Relaxed structures: Ga4Al4P5As3

One point defect at a time was put into Ga4Al4P5As3: P-on-Al antisite (site 4 of 4); Ga vacancy (site 1 of 4). The perfect cell has 32 atoms. Its lattice was held, and the atoms relaxed.

Ga4Al4P5As3 (P1), relaxed in PBE (VASP):
32
Lattice="-0.6017 -3.957 6.8208 0.6017 -3.957 -6.8208 12.9566 1.9785 0.0017" pbc="T T T"
Ga 13.547 -1.979 -6.778
As 9.308 -1.978 -4.901
Al 3.645 -3.957 -4.205
P 6.02 -3.957 -4.023
P 2.734 -1.979 -3.212
Al 9.884 -1.979 -2.51
As 12.342 -1.979 -2.347
Al 6.637 -3.957 -1.693
Al 6.637 0 -1.693
P 9.022 -3.957 -1.48
P 9.022 0 -1.48
Al 3.352 -5.936 -0.912
Al 3.352 -1.979 -0.912
P 5.729 -5.935 -0.67
P 5.729 -1.978 -0.67
Ga 12.946 -1.979 0.043
As 2.451 -3.957 0.226
As 2.451 0 0.226
Ga 9.674 -3.956 0.826
Ga 9.674 0.001 0.826
P 12.058 -3.957 1.065
P 12.058 0 1.065
Ga 6.243 -5.935 1.685
Ga 6.243 -1.978 1.685
As 8.706 -1.978 1.92
Al 3.044 -3.957 2.616
P 5.419 -3.957 2.798
Ga -0.26 -5.936 3.366
Ga -0.26 -1.979 3.366
P 2.133 -1.979 3.608
Al 9.282 -1.979 4.311
As 11.74 -1.979 4.474

A neutral P-on-Al antisite (site 4 of 4) in Ga4Al4P5As3 (P1), 32-atom cell, relaxed in PBE (VASP):
32
Lattice="-0.6017 -3.957 6.8208 0.6017 -3.957 -6.8208 12.9566 1.9785 0.0017" pbc="T T T"
Ga 0.608 -3.958 -6.784
As 9.331 -1.978 -4.932
Al 3.652 -3.958 -4.201
P 6.031 -3.958 -4.016
P 2.732 -1.984 -3.21
P 9.81 -1.991 -2.487
As 12.282 -1.98 -2.361
Al 6.644 -3.964 -1.689
P 9.033 -4.001 -1.457
P 9.028 0.042 -1.462
Al 3.35 -5.937 -0.912
Al 3.362 -1.979 -0.913
P 5.725 -5.934 -0.661
P 5.742 -1.977 -0.674
Ga 12.927 -1.977 0.043
As 2.439 -3.956 0.215
As 2.463 -0.002 0.229
Ga 9.701 -3.938 0.828
Ga 9.697 -0.017 0.821
P 12.071 -3.959 1.059
P 12.064 0.003 1.056
Ga 6.24 -5.931 1.697
Ga 6.243 -1.978 1.684
As 8.71 -1.976 1.923
Al 3.033 -3.957 2.613
P 5.414 -3.952 2.801
Ga -0.266 -5.927 3.356
Ga -0.268 -1.986 3.351
P 2.126 -1.974 3.61
Al 9.296 -1.98 4.309
As 11.747 -1.977 4.474
Al 6.037 -3.946 5.127

A neutral Ga vacancy (site 1 of 4) in Ga4Al4P5As3 (P1), 32-atom cell, spin-polarized, relaxed in PBE (VASP):
31
Lattice="-0.6017 -3.957 6.8208 0.6017 -3.957 -6.8208 12.9566 1.9785 0.0017" pbc="T T T"
As 9.316 -1.98 -4.9
Al 3.564 -3.958 -4.309
P 5.973 -3.955 -4.067
P 2.737 -1.984 -3.246
Al 9.897 -1.981 -2.501
As 12.361 -1.982 -2.345
Al 6.591 -3.958 -1.714
Al 6.641 0.001 -1.694
P 9.001 -3.954 -1.467
P 9.036 -0.002 -1.458
Al 3.3 -5.964 -0.937
Al 3.312 -1.955 -0.932
P 5.7 -5.948 -0.675
P 5.717 -1.967 -0.66
Ga 12.937 -1.978 0.063
As 2.23 -0.005 0.122
As 2.451 -3.96 0.198
Ga 9.72 -3.949 0.835
Ga 9.738 -0.001 0.84
P 12.084 -3.967 1.055
P 12.099 0.017 1.055
Ga 6.242 -5.937 1.673
Ga 6.268 -1.975 1.698
As 8.752 -1.971 1.977
Al 3.045 -3.959 2.586
P 5.427 -3.959 2.794
Ga -0.262 -5.904 3.364
Ga -0.256 -2.012 3.362
P 2.136 -1.976 3.571
Al 9.378 -1.974 4.399
As 11.878 -1.976 4.709
